Relaxed structures: AgGaSeTe

Films of AgGaSeTe with (11-20) faces were cut to different thicknesses. Each has the bulk's composition, and bare surfaces. The in-plane lattice was held at the bulk's, and all atoms relaxed.

AgGaSeTe (P3m1), relaxed in PBEsol (GPAW):
{"group": "P3m1", "cell": {"a": 3.839, "c": 6.868}, "sites": [["Ag", "1a", 0, 0, 0.4878], ["Ga", "1a", 0, 0, 0.02], ["Se", "1c", "2/3", "1/3", 0.2367], ["Te", "1b", "1/3", "2/3", 0.7555]]}
